Relaxed structures: TiCo2Sn

Films of TiCo2Sn with (110) faces were cut to different thicknesses. Each has the bulk's composition, and bare surfaces. The in-plane lattice was held at the bulk's, and all atoms relaxed.

The (110) surface of TiCo2Sn (Fm-3m), 4.2 Å film, spin-polarized, relaxed in PBEsol (VASP):
8
Lattice="4.2452 0 0 0 6.0036 0 0 0 15.1226" pbc="T T F"
Sn 2.123 3.002 6.23
Ti 2.123 0 6.637
Co 0 1.592 6.721
Co 0 4.412 6.721
Co 2.123 1.41 8.402
Co 2.123 4.594 8.402
Ti 0 3.002 8.485
Sn 0 0 8.893

The (110) surface of TiCo2Sn (Fm-3m), 6.4 Å film, spin-polarized, relaxed in PBEsol (VASP):
12
Lattice="4.2452 0 0 0 6.0036 0 0 0 17.2452" pbc="T T F"
Sn 2.123 3.002 6.275
Ti 2.123 0 6.603
Co 0 1.569 6.681
Co 0 4.435 6.681
Sn 0 0 8.623
Co 2.123 1.511 8.623
Ti 0 3.002 8.623
Co 2.123 4.493 8.623
Ti 2.123 0 10.642
Co 0 1.569 10.564
Co 0 4.435 10.564
Sn 2.123 3.002 10.97

The (110) surface of TiCo2Sn (Fm-3m), 8.5 Å film, spin-polarized, relaxed in PBEsol (VASP):
16
Lattice="4.2452 0 0 0 6.0036 0 0 0 19.3677" pbc="T T F"
Sn 2.123 3.002 6.251
Ti 2.123 0 6.591
Co 0 1.564 6.714
Co 0 4.439 6.714
Co 2.123 1.496 8.54
Co 2.123 4.508 8.54
Ti 0 3.002 8.578
Sn 0 0 8.705
Sn 2.123 3.002 10.662
Ti 2.123 0 10.79
Co 0 1.506 10.828
Co 0 4.498 10.828
Co 2.123 1.437 12.654
Co 2.123 4.566 12.654
Ti 0 3.002 12.776
Sn 0 0 13.116
